Computed properties of Cs3OsO4 (I4/mmm)

The starting structure is a calculated one from the Alexandria database (agm002364074).

Method
Structure relaxed by r2SCAN in the program VASP. Relaxed separately: PBEsol (VASP) and the machine-learned potential PET-OMat-S.

Computing times, on virtual CPUs of a shared Intel Xeon server
Method | k-points | One run
r2SCAN (VASP) | 8×8×8 | not given
r2SCAN (GPAW) | 8×8×8 | 9.1 min on 8 CPUs
PBEsol (VASP) | 8×8×8 | not given
TM (VASP) | 8×8×8 | not given
SCAN (VASP) | 8×8×8 | not given
PET-OMat-S | n/a | under 1 s on 1 CPU
One run is the wall time to compute the 8-atom cell from scratch, at fixed geometry with those k-points, plus any analysis of its bands, orbitals and charges, which differs between methods.

r2SCAN often misses the gap of magnetic compounds like this one. The density of states is a broadened average over interpolated bands, and can be 20% or more from the value at the Fermi level itself. Bulk Cs3OsO4 was computed with parallel spins. At its relaxed geometry under PBEsol, the lower of two antiparallel starts ends within 15 meV per magnetic atom, so the true order is left open.

Structure
{"space_group": "I4/mmm (No. 139)", "abc_angstrom": [6.85, 6.85, 7.903], "angles": [90, 90, 90], "sites": [["O", "8h", 0.3094, 0.3094, 0], ["Cs", "2a", 0, 0, 0], ["Cs", "4d", 0, 0.5, 0.25], ["Os", "2b", 0, 0, 0.5]]}

Stability
At 0 K, PET-OMat-S finds no imaginary vibration in a supercell of 64 atoms.

Properties
Property | r2SCAN | PBEsol | PET-OMat-S
Formation energy (eV/atom) | −1.485 | −1.378 | n/a
Spin moment per atom (μB) | 0.13 | 0.13 | n/a
Volume per atom (Å³) | 23.18 | 22.38 | 24.18
Bulk modulus (GPa) | n/a | n/a | 28
Density of states at E_F (states/eV per atom) | 0.66 | 0.66 | n/a

It has no band gap in r2SCAN, and the states at the Fermi level are mainly Os d and O p. The hybrid HSE06 in the program VASP has no result, as it failed a test of convergence.